Crystal record: CdCoSe2 (P-4m2)

CdCoSe2 was built from MnCoSe2 (P-4m2) by replacing Mn by Cd.

Our DFT code relaxed the cell in rVV10, with our DFT code's soft PAW datasets, plane waves to 420 eV, Gaussian smearing of 0.1 eV. That geometry also served for the hybrid HSE06 (our DFT code) and r2SCAN+SOC (VASP).

Computing times, on virtual CPUs of a shared AMD EPYC server
Method | k-points | One run
rVV10 (our DFT code) | 11×11×7 | 79 s on 1 CPU
r2SCAN+rVV10 (our DFT code) | 11×11×7 | 65 s on 1 CPU
r2SCAN-L (VASP) | 11×11×7 | not given
r2SCAN+SOC (VASP) | 11×11×7 | not given
HSE06 (our DFT code) | 10×10×7 | 82 s on 12 CPUs
HSE06 (VASP) | 10×10×6 | not given
RPA@PBEsol (VASP) | n/a | not given
One run is the wall time to compute the 4-atom cell from scratch, at fixed geometry with those k-points, plus any analysis of its bands, orbitals and charges, which differs between methods. HSE06 (VASP) takes its exact exchange from every second k-point along each axis. The RPA's time for a cell covers about twenty starts of its program, on the primitive cell and several k-meshes, which count as one run.

The cell's proportions changed by 24% as it relaxed. Bulk CdCoSe2 was computed with parallel spins. At its relaxed geometry under rVV10, the lower of two antiparallel starts ends about 115 meV per magnetic atom lower, so the moment, gap and stability given are not the ground state's. The geometry comes from the rVV10 functional, which tends to make lattice constants too large, by up to about 3%.

The crystal is tetragonal (P-4m2). Its primitive cell in extended XYZ format, in Å:
4
Lattice="4.3318 0 0 0 4.3318 0 0 0 5.1703" pbc="T T T"
Cd 2.166 2.166 0
Co 0 0 0
Se 0 2.166 1.508
Se 2.166 0 3.662

At 0 K, rVV10 finds no imaginary vibration at the zone centre. The RPA's numerical error is about 5 meV per atom in a crystal with a clear gap and 15 in one without (40 in a magnetic metal), or at times three times that, so it doesn't resolve smaller differences. Its formation energies count from magnetic elements whose own energies can be 0.1 to 0.2 eV per atom off. In RPA@PBEsol (VASP), at the rVV10 geometry and so with some strain energy, this crystal's formation energy from the elements is −0.158 eV/atom.

Band gap (eV): rVV10 gives 0.00, HSE06 gives 1.53, r2SCAN+SOC gives 0.25
Formation energy (eV/atom): rVV10 gives −0.012
Spin moment per atom (μB): rVV10 gives 0.73, HSE06 gives 0.75, r2SCAN+SOC gives 0.75
Volume per atom (Å³): rVV10 gives 24.25

It has no band gap in rVV10. r2SCAN+rVV10 in our DFT code disagrees on the formation energy, giving −0.243 eV/atom. Local-orbital LDA in the program CP2K disagrees on the volume per atom, giving 21.61 Å³. PBEsol+DMFT in the program w2dynamics has no result, as its self-consistent loop didn't settle.